Relaxed structures: ScGe2SbTe5

The amount of I in ScGe2SbTe5 was varied, by putting it in place of one Te atom (next to 3 Sb) in cells of 36 and 9 atoms. In each cell the atoms and the lattice relaxed.

I substituting for Te (next to 3 Sb) in ScGe2SbTe5 (P3m1), 5% I, spin-polarized, relaxed in rev-vdW-DF2 (VASP):
{"group": "P3m1", "cell": {"a": 8.466, "c": 17.063}, "sites": [["Ge", "1a", 0, 0, 0.1049], ["Ge", "1b", "1/3", "2/3", 0.901], ["Ge", "3d", 0.3279, 0.164, 0.8989], ["Ge", "3d", 0.5047, 0.0095, 0.0992], ["I", "1a", 0, 0, 0.427], ["Sb", "1c", "2/3", "1/3", 0.3242], ["Sb", "3d", 0.1734, 0.3469, 0.315], ["Sc", "1c", "2/3", "1/3", 0.6861], ["Sc", "3d", 0.1673, 0.3346, 0.684], ["Te", "1a", 0, 0, 0.7888], ["Te", "1b", "1/3", "2/3", 0.1987], ["Te", "1b", "1/3", "2/3", 0.5937], ["Te", "1c", "2/3", "1/3", 0.9936], ["Te", "3d", 0.0016, 0.5008, 0.7908], ["Te", "3d", 0.0053, 0.5027, 0.4195], ["Te", "3d", 0.1665, 0.333, 0.9951], ["Te", "3d", 0.3356, 0.1678, 0.1954], ["Te", "3d", 0.3356, 0.1678, 0.596]]}

I substituting for Te (next to 3 Sb) in ScGe2SbTe5 (P3m1), 20% I, relaxed in rev-vdW-DF2 (VASP):
9
Lattice="2.0569 3.5626 0 2.0569 -3.5626 0 0 0 -18.214" pbc="T T T"
Te 0 0 -18.113
Ge 2.057 -1.188 -16.287
Te 2.057 1.188 -14.446
Sc 0 0 -12.528
Te 2.057 -1.188 -10.978
I 2.057 1.188 -7.801
Sb 0 0 -5.617
Te 2.057 -1.188 -3.635
Ge 2.057 1.188 -1.666
